Trigonal Au2ZrCl6 from first principles

Au2ZrCl6 was built from In2ZrF6 (P-3m1) by replacing F by Cl, then replacing In by Au.

How was it computed?
Structure relaxed by r2SCAN in our DFT code. Also run on that structure: the hybrid HSE06 (VASP). Relaxed separately: PBEsol (our DFT code).

Computing times, on virtual CPUs of a shared AMD EPYC server
Method | k-points | One run
r2SCAN (our DFT code) | 4×4×5 | 43 s on 1 CPU
PBEsol (our DFT code) | 4×4×5 | 25 s on 1 CPU
SCAN (VASP) | 4×4×5 | not given
HSE06 (VASP) | 3×3×3 | not given
DD-r2SCANH (VASP) | 3×3×3 | not given
One run is the wall time to compute the 9-atom cell from scratch, at fixed geometry with those k-points, plus any analysis of its bands, orbitals and charges, which differs between methods. One run of DD-r2SCANH (VASP) leaves out the run for its permittivity.

An atom moved by 2.7 Å as the cell relaxed, so its bonds may not be those that it was built with. A machine-learned potential finds that this structure, once disturbed, distorts and gains at least 114 meV per atom.

Where are the atoms?
data_Au2ZrCl6
_symmetry_space_group_name_H-M 'P-3m1'
_symmetry_Int_Tables_number 164
_cell_length_a 7.617
_cell_length_b 7.617
_cell_length_c 6.338
_cell_angle_alpha 90
_cell_angle_beta 90
_cell_angle_gamma 120
loop_
_atom_site_label
_atom_site_fract_x
_atom_site_fract_y
_atom_site_fract_z
Cl1 0.3001 0.15 0.2356
Zr1 0 0 0
Au1 0.6667 0.3333 0.1806

What does the calculation predict?
Property | Method and value
Band gap (eV) | r2SCAN gives 1.70, HSE06 gives 2.64, PBEsol gives 1.35
Formation energy (eV/atom) | r2SCAN gives −1.095, PBEsol gives −0.931
Volume per atom (Å³) | r2SCAN gives 35.38, PBEsol gives 36.02
Harmonic-mean hole mass (m_e) | r2SCAN gives 0.83

In r2SCAN the gap is nearly direct; the valence edge is mainly Au d and Cl p; the conduction edge is mainly Zr d and Au s. The machine-learned potential SevenNet-l3i5 disagrees on the volume per atom, giving 40.07 Å³. The hybrid DD-r2SCANH in the program VASP disagrees on the band gap, giving 3.69 eV.

What is known of its stability?
At 0 K, r2SCAN finds it unstable, with imaginary vibration at the zone centre (down to 44i cm⁻¹).